Relaxed structures: C14H12Ag2F6N4O4

In C14H12Ag2F6N4O4, every O atom was replaced by S or Se. Each began in the structure of C14H12Ag2F6N4O4, and the atoms and the lattice relaxed within its symmetry.

C14H12Ag2F6N4O4 (P-1), relaxed in r2SCAN+D3(BJ):
{"group": "P-1", "cell": {"a": 6.609, "b": 7.696, "c": 8.5, "alpha": 92.38, "beta": 91.75, "gamma": 91.34}, "sites": [["Ag", "2i", 0.2137, 0.4589, 0.9796], ["C", "2i", 0.0197, 0.7224, 0.75], ["C", "2i", 0.0354, 0.2008, 0.3901], ["C", "2i", 0.0621, 0.7502, 0.474], ["C", "2i", 0.214, 0.6286, 0.4814], ["C", "2i", 0.2587, 0.5582, 0.6249], ["C", "2i", 0.4012, 0.8095, 0.1491], ["C", "2i", 0.4344, 0.0703, 0.7648], ["F", "2i", 0.2516, 0.0859, 0.829], ["F", "2i", 0.4128, 0.1135, 0.6133], ["F", "2i", 0.4811, 0.9019, 0.7655], ["H", "2i", 0.0204, 0.8054, 0.363], ["H", "2i", 0.0355, 0.7964, 0.9789], ["H", "2i", 0.1526, 0.1052, 0.3902], ["H", "2i", 0.1642, 0.1298, 0.119], ["H", "2i", 0.2913, 0.5854, 0.3771], ["H", "2i", 0.3723, 0.4602, 0.6375], ["N", "2i", 0.0731, 0.2342, 0.1082], ["N", "2i", 0.1622, 0.6018, 0.7565], ["O", "2i", 0.235, 0.8763, 0.123], ["O", "2i", 0.4548, 0.6565, 0.1223]]}

C14H12Ag2F6N4O4 (P-1), relaxed in rVV10:
{"group": "P-1", "cell": {"a": 6.658, "b": 7.749, "c": 8.518, "alpha": 92.17, "beta": 92.13, "gamma": 91.15}, "sites": [["Ag", "2i", 0.2152, 0.4563, 0.9804], ["C", "2i", 0.0211, 0.7224, 0.748], ["C", "2i", 0.0341, 0.2014, 0.3934], ["C", "2i", 0.0636, 0.7496, 0.4708], ["C", "2i", 0.216, 0.6282, 0.4796], ["C", "2i", 0.2614, 0.5582, 0.6242], ["C", "2i", 0.4003, 0.8126, 0.1504], ["C", "2i", 0.4352, 0.0684, 0.7619], ["F", "2i", 0.2505, 0.0829, 0.826], ["F", "2i", 0.4128, 0.1137, 0.6085], ["F", "2i", 0.4822, 0.898, 0.7614], ["H", "2i", 0.022, 0.805, 0.3588], ["H", "2i", 0.037, 0.7987, 0.9778], ["H", "2i", 0.1516, 0.1058, 0.395], ["H", "2i", 0.1637, 0.1284, 0.1221], ["H", "2i", 0.294, 0.5855, 0.3756], ["H", "2i", 0.3757, 0.4608, 0.6381], ["N", "2i", 0.0719, 0.2331, 0.1099], ["N", "2i", 0.1644, 0.602, 0.7559], ["O", "2i", 0.2343, 0.881, 0.1221], ["O", "2i", 0.4529, 0.6585, 0.1249]]}

C14H12Ag2F6N4O4 (P-1), relaxed in r2SCAN+rVV10:
{"group": "P-1", "cell": {"a": 6.565, "b": 7.671, "c": 8.476, "alpha": 92.36, "beta": 91.68, "gamma": 91.6}, "sites": [["Ag", "2i", 0.2136, 0.4599, 0.9787], ["C", "2i", 0.0188, 0.7227, 0.7491], ["C", "2i", 0.037, 0.2001, 0.3912], ["C", "2i", 0.0608, 0.7511, 0.4722], ["C", "2i", 0.2137, 0.6294, 0.4792], ["C", "2i", 0.2587, 0.5586, 0.623], ["C", "2i", 0.403, 0.8099, 0.1484], ["C", "2i", 0.4313, 0.0685, 0.7663], ["F", "2i", 0.2469, 0.085, 0.8299], ["F", "2i", 0.4109, 0.1097, 0.6138], ["F", "2i", 0.4777, 0.8996, 0.7691], ["H", "2i", 0.0186, 0.8065, 0.3608], ["H", "2i", 0.0353, 0.7969, 0.9786], ["H", "2i", 0.155, 0.1045, 0.3909], ["H", "2i", 0.1661, 0.1297, 0.1192], ["H", "2i", 0.2912, 0.5862, 0.3743], ["H", "2i", 0.3728, 0.4602, 0.6352], ["N", "2i", 0.0743, 0.2341, 0.1085], ["N", "2i", 0.1619, 0.602, 0.7553], ["O", "2i", 0.2356, 0.8764, 0.1224], ["O", "2i", 0.4565, 0.6563, 0.1221]]}

C14H12Ag2F6N4O4 (P-1), relaxed in HSE06+D3(BJ):
{"group": "P-1", "cell": {"a": 6.749, "b": 7.716, "c": 8.567, "alpha": 91.73, "beta": 92.45, "gamma": 90.63}, "sites": [["Ag", "2i", 0.2203, 0.456, 0.9853], ["C", "2i", 0.0214, 0.7209, 0.754], ["C", "2i", 0.0351, 0.2038, 0.3862], ["C", "2i", 0.0614, 0.7484, 0.4807], ["C", "2i", 0.2129, 0.6287, 0.4906], ["C", "2i", 0.2582, 0.5594, 0.6339], ["C", "2i", 0.394, 0.8096, 0.1521], ["C", "2i", 0.445, 0.072, 0.7626], ["F", "2i", 0.2683, 0.0879, 0.8258], ["F", "2i", 0.422, 0.1164, 0.6133], ["F", "2i", 0.4922, 0.9051, 0.7641], ["H", "2i", 0.0197, 0.8039, 0.3698], ["H", "2i", 0.0373, 0.7943, 0.98], ["H", "2i", 0.1523, 0.1097, 0.3889], ["H", "2i", 0.1572, 0.1295, 0.1191], ["H", "2i", 0.2909, 0.5872, 0.3889], ["H", "2i", 0.3727, 0.4636, 0.6488], ["N", "2i", 0.0691, 0.2351, 0.1066], ["N", "2i", 0.1633, 0.6024, 0.7627], ["O", "2i", 0.2314, 0.8767, 0.1248], ["O", "2i", 0.4477, 0.6578, 0.127]]}

C14H12Ag2F6N4S4 (P-1), relaxed in rVV10:
{"group": "P-1", "cell": {"a": 7.126, "b": 8.442, "c": 8.935, "alpha": 91.05, "beta": 90.36, "gamma": 97.31}, "sites": [["Ag", "2i", 0.2253, 0.5081, 0.0277], ["C", "2i", 0.0104, 0.2878, 0.7606], ["C", "2i", 0.0148, 0.7589, 0.5053], ["C", "2i", 0.0739, 0.2173, 0.63], ["C", "2i", 0.1632, 0.6653, 0.5078], ["C", "2i", 0.2155, 0.5972, 0.3743], ["C", "2i", 0.4014, 0.0776, 0.2598], ["C", "2i", 0.4397, 0.8218, 0.8249], ["F", "2i", 0.2252, 0.093, 0.2015], ["F", "2i", 0.3998, 0.1264, 0.407], ["F", "2i", 0.4163, 0.919, 0.2588], ["H", "2i", 0.0118, 0.7705, 0.0205], ["H", "2i", 0.0304, 0.1868, 0.3919], ["H", "2i", 0.1877, 0.143, 0.6372], ["H", "2i", 0.1882, 0.1863, 0.8975], ["H", "2i", 0.2348, 0.6422, 0.6114], ["H", "2i", 0.3279, 0.5209, 0.3702], ["N", "2i", 0.0913, 0.2667, 0.9022], ["N", "2i", 0.1299, 0.6185, 0.2421], ["S", "2i", 0.2518, 0.9086, 0.8761], ["S", "2i", 0.4718, 0.6266, 0.8435]]}

C14H12Ag2F6N4S4 (P-1), relaxed in r2SCAN+rVV10:
{"group": "P-1", "cell": {"a": 7.044, "b": 8.356, "c": 9.0, "alpha": 92.32, "beta": 91.84, "gamma": 98.1}, "sites": [["Ag", "2i", 0.2287, 0.5146, 0.0306], ["C", "2i", 0.0073, 0.7597, 0.4979], ["C", "2i", 0.0117, 0.2856, 0.7663], ["C", "2i", 0.0796, 0.2169, 0.638], ["C", "2i", 0.1577, 0.6684, 0.503], ["C", "2i", 0.214, 0.6026, 0.3713], ["C", "2i", 0.4003, 0.0873, 0.257], ["C", "2i", 0.4396, 0.8153, 0.8271], ["F", "2i", 0.2246, 0.1006, 0.1976], ["F", "2i", 0.4034, 0.1431, 0.3999], ["F", "2i", 0.413, 0.9297, 0.2588], ["H", "2i", 0.0132, 0.7687, 0.0185], ["H", "2i", 0.0413, 0.1877, 0.4007], ["H", "2i", 0.188, 0.1868, 0.9054], ["H", "2i", 0.1954, 0.1447, 0.6473], ["H", "2i", 0.227, 0.645, 0.6072], ["H", "2i", 0.3283, 0.528, 0.369], ["N", "2i", 0.091, 0.2663, 0.9075], ["N", "2i", 0.1303, 0.6233, 0.2388], ["S", "2i", 0.2551, 0.9051, 0.8767], ["S", "2i", 0.4682, 0.6199, 0.8471]]}
